Relaxed structures: U4Re7Si6

In U4Re7Si6, one Si atom in 12 was replaced by Al, Zn or Ga. All runs used one cell of 34 atoms, in which the atoms and the lattice relaxed.

U4Re7Si6 (Im-3m), relaxed in r2SCAN:
{"group": "Im-3m", "cell": {"a": 8.215}, "sites": [["Re", "2a", 0, 0, 0], ["Re", "12d", 0, 0.25, 0.5], ["Si", "12e", 0, 0, 0.311], ["U", "8c", 0.25, 0.25, 0.25]]}

U4Re7Si6 (Im-3m), relaxed in PBEsol:
{"group": "Im-3m", "cell": {"a": 8.165}, "sites": [["Re", "2a", 0, 0, 0], ["Re", "12d", 0, 0.25, 0.5], ["Si", "12e", 0, 0, 0.309], ["U", "8c", 0.25, 0.25, 0.25]]}

U4Re7Si6 (Im-3m), relaxed in HSE06:
{"group": "Im-3m", "cell": {"a": 8.177}, "sites": [["Re", "2a", 0, 0, 0], ["Re", "12d", 0, 0.25, 0.5], ["Si", "12e", 0, 0, 0.3103], ["U", "8c", 0.25, 0.25, 0.25]]}

U4Re7Si6 (Im-3m), relaxed in HSEsol:
{"group": "Im-3m", "cell": {"a": 8.131}, "sites": [["Re", "2a", 0, 0, 0], ["Re", "12d", 0, 0.25, 0.5], ["Si", "12e", 0, 0, 0.3099], ["U", "8c", 0.25, 0.25, 0.25]]}

Al substituting for Si in U4Re7Si6 (Im-3m), 1 in 12, relaxed in r2SCAN:
{"group": "P4mm", "cell": {"a": 8.226, "c": 8.225}, "sites": [["Al", "1a", 0, 0, 0.6995], ["Re", "1a", 0, 0, 0.0152], ["Re", "1b", 0.5, 0.5, 0.5028], ["Re", "2c", 0, 0.5, 0.2479], ["Re", "2c", 0, 0.5, 0.7487], ["Re", "4e", 0, 0.2517, 0.4998], ["Re", "4f", 0.2496, 0.5, 0.9999], ["Si", "1a", 0, 0, 0.3202], ["Si", "1b", 0.5, 0.5, 0.1897], ["Si", "1b", 0.5, 0.5, 0.814], ["Si", "4e", 0, 0.3092, 0.9975], ["Si", "4f", 0.1891, 0.5, 0.4976], ["U", "4d", 0.2483, 0.2483, 0.2493], ["U", "4d", 0.254, 0.254, 0.7472]]}

Al substituting for Si in U4Re7Si6 (Im-3m), 1 in 12, relaxed in PBEsol:
{"group": "P4mm", "cell": {"a": 8.175, "c": 8.174}, "sites": [["Al", "1a", 0, 0, 0.7016], ["Re", "1a", 0, 0, 0.0152], ["Re", "1b", 0.5, 0.5, 0.5023], ["Re", "2c", 0, 0.5, 0.2479], ["Re", "2c", 0, 0.5, 0.7487], ["Re", "4e", 0, 0.2516, 0.4999], ["Re", "4f", 0.2497, 0.5, 0.9998], ["Si", "1a", 0, 0, 0.3185], ["Si", "1b", 0.5, 0.5, 0.1918], ["Si", "1b", 0.5, 0.5, 0.8115], ["Si", "4e", 0, 0.3074, 0.9975], ["Si", "4f", 0.1911, 0.5, 0.4977], ["U", "4d", 0.2484, 0.2484, 0.2494], ["U", "4d", 0.2539, 0.2539, 0.7474]]}

Al substituting for Si in U4Re7Si6 (Im-3m), 1 in 12, relaxed in HSE06:
{"group": "P4mm", "cell": {"a": 8.188, "c": 8.188}, "sites": [["Al", "1a", 0, 0, 0.7015], ["Re", "1a", 0, 0, 0.0169], ["Re", "1b", 0.5, 0.5, 0.5048], ["Re", "2c", 0, 0.5, 0.2475], ["Re", "2c", 0, 0.5, 0.7484], ["Re", "4e", 0, 0.2516, 0.5002], ["Re", "4f", 0.2492, 0.5, 0.0003], ["Si", "1a", 0, 0, 0.3205], ["Si", "1b", 0.5, 0.5, 0.1912], ["Si", "1b", 0.5, 0.5, 0.8155], ["Si", "4e", 0, 0.3082, 0.9967], ["Si", "4f", 0.1896, 0.5, 0.4967], ["U", "4d", 0.2475, 0.2475, 0.2492], ["U", "4d", 0.2552, 0.2552, 0.7465]]}

Zn substituting for Si in U4Re7Si6 (Im-3m), 1 in 12, relaxed in r2SCAN:
{"group": "P4mm", "cell": {"a": 8.207, "c": 8.244}, "sites": [["Re", "1a", 0, 0, 0.0188], ["Re", "1b", 0.5, 0.5, 0.5018], ["Re", "2c", 0, 0.5, 0.2478], ["Re", "2c", 0, 0.5, 0.7488], ["Re", "4e", 0, 0.2506, 0.4991], ["Re", "4f", 0.2497, 0.5, 0.9992], ["Si", "1a", 0, 0, 0.3193], ["Si", "1b", 0.5, 0.5, 0.1891], ["Si", "1b", 0.5, 0.5, 0.8121], ["Si", "4e", 0, 0.3092, 0.9979], ["Si", "4f", 0.1885, 0.5, 0.4979], ["U", "4d", 0.2484, 0.2484, 0.2496], ["U", "4d", 0.2521, 0.2521, 0.7465], ["Zn", "1a", 0, 0, 0.7048]]}

Zn substituting for Si in U4Re7Si6 (Im-3m), 1 in 12, relaxed in PBEsol:
{"group": "P4mm", "cell": {"a": 8.158, "c": 8.19}, "sites": [["Re", "1a", 0, 0, 0.0175], ["Re", "1b", 0.5, 0.5, 0.5012], ["Re", "2c", 0, 0.5, 0.2479], ["Re", "2c", 0, 0.5, 0.7489], ["Re", "4e", 0, 0.2506, 0.4992], ["Re", "4f", 0.2498, 0.5, 0.9991], ["Si", "1a", 0, 0, 0.3174], ["Si", "1b", 0.5, 0.5, 0.1911], ["Si", "1b", 0.5, 0.5, 0.8097], ["Si", "4e", 0, 0.3075, 0.998], ["Si", "4f", 0.1906, 0.5, 0.4981], ["U", "4d", 0.2486, 0.2486, 0.2497], ["U", "4d", 0.2519, 0.2519, 0.7469], ["Zn", "1a", 0, 0, 0.7056]]}

Zn substituting for Si in U4Re7Si6 (Im-3m), 1 in 12, relaxed in HSE06:
{"group": "P4mm", "cell": {"a": 8.17, "c": 8.208}, "sites": [["Re", "1a", 0, 0, 0.0222], ["Re", "1b", 0.5, 0.5, 0.504], ["Re", "2c", 0, 0.5, 0.247], ["Re", "2c", 0, 0.5, 0.7484], ["Re", "4e", 0, 0.2508, 0.4996], ["Re", "4f", 0.2495, 0.5, 0.9997], ["Si", "1a", 0, 0, 0.321], ["Si", "1b", 0.5, 0.5, 0.1912], ["Si", "1b", 0.5, 0.5, 0.8133], ["Si", "4e", 0, 0.3079, 0.9968], ["Si", "4f", 0.1892, 0.5, 0.4967], ["U", "4d", 0.2469, 0.2469, 0.2491], ["U", "4d", 0.2533, 0.2533, 0.7457], ["Zn", "1a", 0, 0, 0.7068]]}

Ga substituting for Si in U4Re7Si6 (Im-3m), 1 in 12, relaxed in r2SCAN:
{"group": "P4mm", "cell": {"a": 8.216, "c": 8.24}, "sites": [["Ga", "1a", 0, 0, 0.7014], ["Re", "1a", 0, 0, 0.0152], ["Re", "1b", 0.5, 0.5, 0.5018], ["Re", "2c", 0, 0.5, 0.2482], ["Re", "2c", 0, 0.5, 0.7488], ["Re", "4e", 0, 0.2511, 0.4991], ["Re", "4f", 0.2498, 0.5, 0.9997], ["Si", "1a", 0, 0, 0.3178], ["Si", "1b", 0.5, 0.5, 0.1895], ["Si", "1b", 0.5, 0.5, 0.8127], ["Si", "4e", 0, 0.31, 0.9982], ["Si", "4f", 0.1887, 0.5, 0.498], ["U", "4d", 0.2486, 0.2486, 0.2494], ["U", "4d", 0.2529, 0.2529, 0.7475]]}

Ga substituting for Si in U4Re7Si6 (Im-3m), 1 in 12, relaxed in PBEsol:
{"group": "P4mm", "cell": {"a": 8.166, "c": 8.188}, "sites": [["Ga", "1a", 0, 0, 0.7026], ["Re", "1a", 0, 0, 0.0145], ["Re", "1b", 0.5, 0.5, 0.5013], ["Re", "2c", 0, 0.5, 0.2482], ["Re", "2c", 0, 0.5, 0.7488], ["Re", "4e", 0, 0.2511, 0.4991], ["Re", "4f", 0.2499, 0.5, 0.9996], ["Si", "1a", 0, 0, 0.3161], ["Si", "1b", 0.5, 0.5, 0.1915], ["Si", "1b", 0.5, 0.5, 0.8103], ["Si", "4e", 0, 0.3082, 0.9983], ["Si", "4f", 0.1908, 0.5, 0.4981], ["U", "4d", 0.2488, 0.2488, 0.2495], ["U", "4d", 0.2526, 0.2526, 0.7478]]}

Ga substituting for Si in U4Re7Si6 (Im-3m), 1 in 12, relaxed in HSE06:
{"group": "P4mm", "cell": {"a": 8.179, "c": 8.202}, "sites": [["Ga", "1a", 0, 0, 0.7027], ["Re", "1a", 0, 0, 0.0172], ["Re", "1b", 0.5, 0.5, 0.5036], ["Re", "2c", 0, 0.5, 0.2476], ["Re", "2c", 0, 0.5, 0.7485], ["Re", "4e", 0, 0.2511, 0.4995], ["Re", "4f", 0.2496, 0.5, 0], ["Si", "1a", 0, 0, 0.3185], ["Si", "1b", 0.5, 0.5, 0.1911], ["Si", "1b", 0.5, 0.5, 0.8137], ["Si", "4e", 0, 0.309, 0.9974], ["Si", "4f", 0.1893, 0.5, 0.4972], ["U", "4d", 0.2478, 0.2478, 0.2493], ["U", "4d", 0.254, 0.254, 0.7469]]}

Ga substituting for Si in U4Re7Si6 (Im-3m), 1 in 12, relaxed in HSEsol:
{"group": "P4mm", "cell": {"a": 8.132, "c": 8.155}, "sites": [["Ga", "1a", 0, 0, 0.7027], ["Re", "1a", 0, 0, 0.0164], ["Re", "1b", 0.5, 0.5, 0.5033], ["Re", "2c", 0, 0.5, 0.2477], ["Re", "2c", 0, 0.5, 0.7486], ["Re", "4e", 0, 0.2509, 0.4995], ["Re", "4f", 0.2497, 0.5, 0], ["Si", "1a", 0, 0, 0.3177], ["Si", "1b", 0.5, 0.5, 0.1915], ["Si", "1b", 0.5, 0.5, 0.8129], ["Si", "4e", 0, 0.3087, 0.9975], ["Si", "4f", 0.1897, 0.5, 0.4974], ["U", "4d", 0.2481, 0.2481, 0.2494], ["U", "4d", 0.2537, 0.2537, 0.747]]}
